Ga2PbTe4 (C2/m)

This crystal was modelled from Sc2GeTe4 (C2/m) by replacing Sc by Ga, then replacing Ge by Pb.

PBEsol: plane-wave DFT (our DFT code), gave the structure
r2SCAN: meta-GGA DFT (our DFT code), relaxed for itself
HSE06: hybrid DFT (our DFT code), relaxed for itself
HSE12s: hybrid DFT (our DFT code), relaxed for itself

Computing times, on virtual CPUs of a shared Intel Xeon server
Method | k-points | One run
PBEsol (our DFT code) | 10×6×10 | 4 min on 1 CPU
TM (VASP) | 10×6×10 | not given
r2SCAN (our DFT code) | 10×6×10 | 1.8 min on 2 CPUs
HSE06 (our DFT code) | 8×5×8 | 72 s on 12 CPUs
HSE12s (our DFT code) | 8×5×8 | 87 s on 12 CPUs
One run is the wall time to compute the 7-atom cell from scratch, at fixed geometry with those k-points, plus any analysis of its bands, orbitals and charges, which differs between methods.

HSE12s is a refit of the screened hybrid HSE06, with more exact exchange of half the range. The density of states is a broadened average over interpolated bands, and can be 20% or more from the value at the Fermi level itself.

The crystal is monoclinic (C2/m). Its primitive cell in POSCAR format:
Ga2PbTe4
1.0
0 4.4241 0
-2.2024 0 6.5231
7.4926 -2.2121 0.9286
Ga Pb Te
2 1 4
Direct
0.3016 0.3451 0.6031
0.6984 0.6549 0.3969
0 0 0
0.1354 0.4334 0.2708
0.8646 0.5666 0.7292
0.3491 0.0098 0.6982
0.6509 0.9902 0.3018

Property | PBEsol | r2SCAN | HSE06 | HSE12s
Formation energy (eV/atom) | −0.192 | −0.308 | −0.314 | n/a
Volume per atom (Å³) | 32.18 | 35.02 | 34.97 | 34.91
Bulk modulus (GPa) | 22 | 20 | n/a | n/a
Density of states at E_F (states/eV per atom) | 0.22 | 0.11 | n/a | n/a
Shear modulus (GPa) | 12 | 12 | n/a | n/a
Debye temperature from elasticity (K) | 145 | 144 | n/a | n/a
Highest phonon at Γ (cm⁻¹) | 234 | 245 | n/a | n/a

It has no band gap in PBEsol, and the states at the Fermi level are mainly Te p. The machine-learned potential SevenNet-l3i5 has no result, as it relaxes the parent to another structure.

At 0 K, PBEsol finds no imaginary vibration at the zone centre.